Relaxed structures: Ir2Pd

A uniaxial stress strained Ir2Pd along [001]. Positive strain is tensile. The atoms and the rest of the lattice relaxed, so that the only stress is the imposed one.

Ir2Pd (I4/mmm), -1.5% uniaxial strain along [001], relaxed in PBE (VASP):
{"group": "I4/mmm", "cell": {"a": 2.768, "c": 11.513}, "sites": [["Ir", "4e", 0, 0, 0.1722], ["Pd", "2b", 0, 0, 0.5]]}

Ir2Pd (I4/mmm), -3% uniaxial strain along [001], relaxed in PBE (VASP):
{"group": "I4/mmm", "cell": {"a": 2.783, "c": 11.338}, "sites": [["Ir", "4e", 0, 0, 0.1718], ["Pd", "2b", 0, 0, 0.5]]}

Ir2Pd (I4/mmm), -4.5% uniaxial strain along [001], relaxed in PBE (VASP):
{"group": "I4/mmm", "cell": {"a": 2.799, "c": 11.163}, "sites": [["Ir", "4e", 0, 0, 0.1715], ["Pd", "2b", 0, 0, 0.5]]}

Ir2Pd (I4/mmm), -4.5% uniaxial strain along [001], other dimensions held, relaxed in PBE (VASP):
{"group": "I4/mmm", "cell": {"a": 2.755, "c": 11.163}, "sites": [["Ir", "4e", 0, 0, 0.1709], ["Pd", "2b", 0, 0, 0.5]]}
